Relaxed structures: WSSe

In WSSe, a fraction x of the Se atoms was replaced by Te. Every composition used one cell of 12 atoms with 4 of these sites, and the atoms and the lattice relaxed.

WSSe (P-6m2), relaxed in r2SCAN+D3(BJ) (VASP):
{"group": "P-6m2", "cell": {"a": 3.231, "c": 12.74}, "sites": [["S", "2h", "1/3", "2/3", 0.3791], ["Se", "2g", 0, 0, 0.1327], ["W", "1b", 0, 0, 0.5], ["W", "1c", "1/3", "2/3", 0]]}

W4S4TeSe3 (Cm), relaxed in rev-vdW-DF2 (VASP):
{"group": "Cm", "cell": {"a": 26.497, "b": 3.26, "c": 5.639, "beta": 102.25}, "sites": [["S", "2a", 0.0519, 0.5, 0.2189], ["S", "2a", 0.052, 0, 0.7173], ["S", "2a", 0.4323, 0.5, 0.599], ["S", "2a", 0.4324, 0, 0.0987], ["Se", "2a", 0.1811, 0.5, 0.6815], ["Se", "2a", 0.3122, 0, 0.3116], ["Se", "2a", 0.3133, 0.5, 0.8146], ["Te", "2a", 0.1721, 0, 0.1726], ["W", "2a", 0.247, 0, 0.9113], ["W", "2a", 0.2473, 0.5, 0.4171], ["W", "2a", 0.4921, 0, 0.492], ["W", "2a", 0.4923, 0.5, 0.9918]]}

W2S2TeSe (Imm2), relaxed in r2SCAN+D3(BJ) (VASP):
{"group": "Imm2", "cell": {"a": 3.282, "b": 26.36, "c": 5.672}, "sites": [["S", "4d", 0, 0.0578, 0.3336], ["S", "4d", 0, 0.442, 0.3348], ["Se", "4d", 0, 0.1872, 0], ["Te", "4d", 0, 0.3229, 0.9986], ["W", "2a", 0, 0, 0.0005], ["W", "2b", 0, 0.5, 0.001], ["W", "4d", 0, 0.2501, 0.3324]]}

W2S2TeSe (Imm2), relaxed in rev-vdW-DF2 (VASP):
{"group": "Imm2", "cell": {"a": 3.286, "b": 26.351, "c": 5.676}, "sites": [["S", "4d", 0, 0.0586, 0.3347], ["S", "4d", 0, 0.4416, 0.3335], ["Se", "4d", 0, 0.3138, 0.0001], ["Te", "4d", 0, 0.1763, 0.9986], ["W", "2a", 0, 0, 0.0009], ["W", "2b", 0, 0.5, 0.0003], ["W", "4d", 0, 0.2498, 0.3325]]}

W4S4Te3Se (Cm), relaxed in rev-vdW-DF2 (VASP):
{"group": "Cm", "cell": {"a": 27.049, "b": 3.313, "c": 5.731, "beta": 102.19}, "sites": [["S", "2a", 0.0513, 0, 0.385], ["S", "2a", 0.0514, 0.5, 0.8848], ["S", "2a", 0.4354, 0, 0.7701], ["S", "2a", 0.4355, 0.5, 0.2686], ["Se", "2a", 0.3095, 0.5, 0.8087], ["Te", "2a", 0.1725, 0.5, 0.6715], ["Te", "2a", 0.174, 0, 0.1745], ["Te", "2a", 0.3181, 0, 0.3178], ["W", "2a", 0.2459, 0.5, 0.075], ["W", "2a", 0.246, 0, 0.5828], ["W", "2a", 0.4933, 0, 0.4938], ["W", "2a", 0.4935, 0.5, 0.9937]]}

WSTe (Amm2), relaxed in r2SCAN+D3(BJ) (VASP):
{"group": "Amm2", "cell": {"a": 13.315, "b": 3.334, "c": 5.775}, "sites": [["S", "4c", 0.3866, 0, 0.3332], ["Te", "4c", 0.1414, 0, 0.0001], ["W", "2a", 0, 0, 0.3334], ["W", "2b", 0.5, 0, 0.9999]]}

WSTe (Amm2), relaxed in rev-vdW-DF2 (VASP):
{"group": "Amm2", "cell": {"a": 13.29, "b": 3.338, "c": 5.784}, "sites": [["S", "4c", 0.3854, 0, 0.3332], ["Te", "4c", 0.1433, 0, 0.0002], ["W", "2a", 0, 0, 0.3335], ["W", "2b", 0.5, 0, 0.9998]]}
